Relaxed structures: TiRu

In TiRu, every Ti atom was replaced by Al, Si, Nb or Ta. Each began in the structure of TiRu, and the atoms and the lattice relaxed within its symmetry.

AlRu (Pm-3m), held on the lattice of TiRu, relaxed in PBEsol (GPAW):
{"group": "Pm-3m", "cell": {"a": 3.047}, "sites": [["Al", "1a", 0, 0, 0], ["Ru", "1b", 0.5, 0.5, 0.5]]}
